Relaxed structures: Nb5Au

Films of Nb5Au with (100) faces were cut to different thicknesses. Each has the bulk's composition, and bare surfaces. Indices refer to the conventional cell of the ordered crystal (Cmmm). On the cubic axes of the simpler crystal in which Nb and Au aren't told apart, (100) is of the type {110}. The in-plane lattice was held at the bulk's, and all atoms relaxed.

The (100) surface of Nb5Au (Cmmm), 4.6 Å film, relaxed in r2SCAN (VASP):
12
Lattice="13.4747 0 0 0 3.3899 0 0 0 15.3014" pbc="T T F"
Au 0 1.695 5.831
Nb 4.513 1.695 6.524
Nb 8.962 1.695 6.524
Nb 2.299 0 6.608
Nb 11.175 0 6.608
Nb 6.737 0 7.163
Nb 0 0 8.139
Nb 4.438 0 8.693
Nb 9.037 0 8.693
Nb 2.224 1.695 8.778
Nb 11.25 1.695 8.778
Au 6.737 1.695 9.47

The (100) surface of Nb5Au (Cmmm), 4.6 Å film, relaxed in PBEsol (VASP):
12
Lattice="13.3776 0 0 0 3.3671 0 0 0 15.3014" pbc="T T F"
Au 0 1.684 5.875
Nb 4.483 1.684 6.533
Nb 8.895 1.684 6.533
Nb 2.286 0 6.618
Nb 11.092 0 6.618
Nb 6.689 0 7.156
Nb 0 0 8.145
Nb 4.403 0 8.683
Nb 8.974 0 8.683
Nb 2.206 1.684 8.768
Nb 11.172 1.684 8.768
Au 6.689 1.684 9.426

The (100) surface of Nb5Au (Cmmm), 6.9 Å film, relaxed in r2SCAN (VASP):
18
Lattice="13.4747 0 0 0 3.3899 0 0 0 17.6027" pbc="T T F"
Nb 4.525 1.695 6.444
Nb 8.95 1.695 6.444
Nb 2.383 0 6.538
Nb 6.737 0 6.518
Nb 11.092 0 6.538
Au 0 1.695 6.591
Nb 0 0 8.801
Nb 4.485 0 8.801
Nb 8.99 0 8.801
Nb 2.289 1.695 8.801
Au 6.737 1.695 8.801
Nb 11.186 1.695 8.801
Au 0 1.695 11.012
Nb 2.383 0 11.065
Nb 6.737 0 11.085
Nb 11.092 0 11.065
Nb 4.525 1.695 11.159
Nb 8.95 1.695 11.159

The (100) surface of Nb5Au (Cmmm), 6.9 Å film, relaxed in PBEsol (VASP):
18
Lattice="13.3776 0 0 0 3.3671 0 0 0 17.6027" pbc="T T F"
Nb 6.689 0 6.543
Nb 4.493 1.684 6.473
Nb 8.885 1.684 6.473
Nb 2.362 0 6.565
Nb 11.016 0 6.565
Au 0 1.684 6.61
Nb 0 0 8.801
Nb 4.45 0 8.801
Nb 8.928 0 8.801
Nb 2.269 1.684 8.801
Au 6.689 1.684 8.801
Nb 11.109 1.684 8.801
Nb 2.362 0 11.037
Nb 11.016 0 11.037
Au 0 1.684 10.993
Nb 6.689 0 11.06
Nb 4.493 1.684 11.13
Nb 8.885 1.684 11.13

The (100) surface of Nb5Au (Cmmm), 9.2 Å film, relaxed in r2SCAN (VASP):
24
Lattice="13.4747 0 0 0 3.3899 0 0 0 19.9041" pbc="T T F"
Au 0 1.695 6.42
Nb 6.737 0 6.527
Nb 2.403 0 6.605
Nb 11.071 0 6.605
Nb 4.586 1.695 6.567
Nb 8.888 1.695 6.567
Nb 0 0 8.629
Nb 4.485 0 8.819
Nb 8.99 0 8.819
Nb 2.231 1.695 8.791
Nb 11.243 1.695 8.791
Au 6.737 1.695 8.872
Au 0 1.695 11.032
Nb 2.252 0 11.085
Nb 11.222 0 11.085
Nb 4.506 1.695 11.113
Nb 8.969 1.695 11.113
Nb 6.737 0 11.275
Nb 4.334 0 13.299
Nb 9.141 0 13.299
Nb 2.151 1.695 13.337
Nb 11.324 1.695 13.337
Nb 0 0 13.377
Au 6.737 1.695 13.484

The (100) surface of Nb5Au (Cmmm), 9.2 Å film, relaxed in PBEsol (VASP):
24
Lattice="13.3776 0 0 0 3.3671 0 0 0 19.9041" pbc="T T F"
Au 0 1.684 6.458
Nb 2.379 0 6.632
Nb 6.689 0 6.575
Nb 10.999 0 6.632
Nb 4.546 1.684 6.597
Nb 8.832 1.684 6.597
Nb 0 0 8.651
Nb 4.45 0 8.828
Nb 8.928 0 8.828
Nb 2.213 1.684 8.803
Nb 11.165 1.684 8.803
Au 6.689 1.684 8.897
Au 0 1.684 11.007
Nb 2.239 0 11.076
Nb 11.139 0 11.076
Nb 4.476 1.684 11.102
Nb 8.901 1.684 11.102
Nb 6.689 0 11.253
Nb 0 0 13.329
Nb 4.31 0 13.272
Nb 9.068 0 13.272
Nb 2.143 1.684 13.307
Nb 11.234 1.684 13.307
Au 6.689 1.684 13.446
